Relaxed structures: BaCuBiSe3

In BaCuBiSe3, one Cu atom in 6 was replaced by Co or Cd. All runs used one cell of 36 atoms, in which the atoms and the lattice relaxed.

BaCuBiSe3 (P-1), relaxed in r2SCAN:
{"group": "P-1", "cell": {"a": 4.211, "b": 9.019, "c": 9.225, "alpha": 75.84, "beta": 89.99, "gamma": 89.98}, "sites": [["Ba", "2i", 0.2501, 0.8174, 0.2442], ["Bi", "2i", 0.25, 0.3326, 0.1588], ["Cu", "2i", 0.25, 0.9282, 0.5783], ["Se", "2i", 0.2499, 0.8892, 0.8627], ["Se", "2i", 0.2499, 0.207, 0.4798], ["Se", "2i", 0.25, 0.4414, 0.8282]]}

BaCuBiSe3 (P-1), relaxed in PBEsol:
{"group": "P-1", "cell": {"a": 4.154, "b": 8.914, "c": 9.077, "alpha": 76.37, "beta": 89.99, "gamma": 89.97}, "sites": [["Ba", "2i", 0.2502, 0.8213, 0.2444], ["Bi", "2i", 0.2501, 0.3339, 0.1575], ["Cu", "2i", 0.25, 0.927, 0.5805], ["Se", "2i", 0.2498, 0.8903, 0.8646], ["Se", "2i", 0.2499, 0.2071, 0.481], ["Se", "2i", 0.2499, 0.4391, 0.8256]]}

Co substituting for Cu in BaCuBiSe3 (P-1), 1 in 6, spin-polarized, relaxed in r2SCAN:
36
Lattice="9.0262 -4.2111 -0.019 -2.242 4.2116 8.9501 -9.0284 -8.4268 0.0199" pbc="T T T"
Se -1.315 -11.59 1.226
Se -1.316 -7.368 1.227
Se -1.315 -3.16 1.224
Bi -3.366 -5.268 1.428
Bi 5.665 -5.266 1.407
Bi -3.36 -9.477 1.458
Se -5.429 -7.373 1.549
Se 3.591 -7.372 1.525
Se 3.6 -3.159 1.529
Ba 1.083 -9.48 2.197
Ba 1.097 -5.262 2.169
Ba 1.099 -1.056 2.176
Cu -1.587 -7.342 3.769
Cu -1.594 -3.162 3.771
Cu -1.587 1.024 3.767
Se -2.871 -9.478 4.306
Se -2.945 -5.263 4.295
Se -2.946 -1.058 4.295
Se 0.712 -7.37 4.641
Se 0.698 -3.16 4.648
Se 0.71 1.053 4.642
Cu -0.649 -5.267 5.177
Cu -0.65 -1.055 5.173
Co -9.578 -5.265 5.294
Ba -3.375 -7.365 6.759
Ba -3.352 -3.162 6.768
Ba -3.369 1.046 6.758
Se -5.86 -5.264 7.404
Se -5.852 -1.056 7.422
Se 3.177 -1.056 7.4
Bi -7.9 -3.152 7.536
Bi 1.09 -3.163 7.528
Bi 1.13 1.046 7.515
Se -0.945 -5.265 7.714
Se -0.943 -1.054 7.711
Se -0.968 3.158 7.732

Co substituting for Cu in BaCuBiSe3 (P-1), 1 in 6, spin-polarized, relaxed in PBEsol:
36
Lattice="8.9044 -4.1536 0.0162 -2.1769 4.1545 8.8189 -8.9086 -8.3164 -0.0142" pbc="T T T"
Se -1.282 -11.446 1.166
Se -1.279 -7.263 1.17
Se -1.274 -3.116 1.183
Bi -3.309 -9.351 1.431
Bi -3.332 -5.196 1.356
Bi 5.58 -5.198 1.369
Se -5.375 -7.273 1.528
Se 3.515 -7.276 1.538
Se 3.536 -3.115 1.544
Ba 1.063 -5.191 2.137
Ba 1.028 -9.357 2.159
Ba 1.071 -1.037 2.169
Cu -1.547 -7.182 3.669
Cu -1.569 -3.123 3.682
Cu -1.554 0.938 3.661
Se -2.902 -5.185 4.224
Se -2.904 -1.055 4.221
Se -2.602 -9.355 4.288
Se 0.723 -7.3 4.556
Se 0.707 -3.121 4.579
Se 0.709 1.076 4.565
Cu -0.613 -5.194 5.122
Cu -0.618 -1.05 5.121
Co -9.295 -5.185 5.372
Ba -3.294 -7.271 6.633
Ba -3.283 1.03 6.643
Ba -3.269 -3.12 6.653
Se -5.738 -5.195 7.309
Se -5.737 -1.043 7.268
Se 3.169 -1.043 7.276
Bi -7.818 -3.144 7.395
Bi 1.115 -3.124 7.44
Bi 1.092 1.063 7.414
Se -0.94 -5.201 7.61
Se -0.932 -1.039 7.609
Se -1.007 3.115 7.698

Cd substituting for Cu in BaCuBiSe3 (P-1), 1 in 6, relaxed in r2SCAN:
36
Lattice="8.8919 -4.3076 -0.0145 -2.1851 4.3493 9.0074 -8.9554 -8.7499 0.0035" pbc="T T T"
Se -1.344 -11.976 1.229
Se -1.315 -7.602 1.281
Se -1.309 -3.277 1.271
Bi -3.28 -9.823 1.415
Bi -3.327 -5.437 1.415
Bi 5.606 -5.432 1.423
Se -5.375 -7.652 1.502
Se 3.533 -7.6 1.472
Se 3.573 -3.247 1.49
Ba 1.105 -9.805 2.034
Ba 1.142 -5.395 2.157
Ba 1.107 -1.101 2.176
Cu -1.342 -7.021 3.701
Cu -1.635 0.886 3.745
Cu -1.586 -3.118 3.776
Se -2.991 -5.416 4.339
Se 5.798 -1.316 4.35
Se -2.982 -1.159 4.361
Se 0.762 -7.666 4.602
Se 0.732 0.962 4.636
Se 0.721 -3.232 4.655
Cd -0.671 -9.821 5.163
Cu -0.667 -1.083 5.216
Cu -0.765 -5.056 5.264
Ba -3.398 -7.661 6.756
Ba -3.351 -3.288 6.862
Ba -3.351 0.983 6.886
Se -5.794 -5.493 7.523
Se -5.807 -1.149 7.515
Se 3.125 -1.096 7.518
Bi 1.068 -3.254 7.58
Se -0.958 -5.494 7.699
Bi -7.82 -3.29 7.662
Bi 1.13 1.037 7.663
Se -0.914 -1.127 7.752
Se -0.941 3.221 7.844

Cd substituting for Cu in BaCuBiSe3 (P-1), 1 in 6, relaxed in PBEsol:
36
Lattice="8.8067 -4.2307 0.0462 -2.1056 4.2661 8.8716 -8.8608 -8.5753 -0.0561" pbc="T T T"
Se -1.284 -11.741 1.196
Se -1.265 -7.467 1.216
Se -1.271 -3.208 1.23
Bi -3.253 -9.628 1.356
Bi -3.295 -5.328 1.385
Bi 5.55 -5.319 1.44
Se -5.326 -7.501 1.494
Se 3.492 -7.446 1.505
Se 3.532 -3.171 1.523
Ba 1.085 -9.596 2.04
Ba 1.099 -5.278 2.106
Ba 1.066 -1.084 2.17
Cu -1.399 -7.005 3.589
Cu -1.563 -3.175 3.728
Cu -1.584 0.906 3.682
Se -2.927 -5.292 4.281
Se 5.772 -1.243 4.329
Se -2.904 -1.134 4.283
Se 0.761 -7.383 4.571
Se 0.733 -3.186 4.59
Se 0.758 0.967 4.576
Cd -0.624 -9.578 5.101
Cu -0.62 -1.097 5.145
Cu -0.613 -5.165 5.168
Ba -3.28 -7.493 6.666
Ba -3.211 -3.221 6.736
Ba -3.236 0.974 6.762
Se -5.667 -5.37 7.345
Se -5.669 -1.121 7.36
Se 3.173 -1.074 7.407
Bi -7.682 -3.218 7.531
Bi 1.129 -3.203 7.479
Se -0.907 -5.371 7.623
Se -0.865 -1.093 7.644
Bi 1.178 1.026 7.553
Se -0.897 3.174 7.758
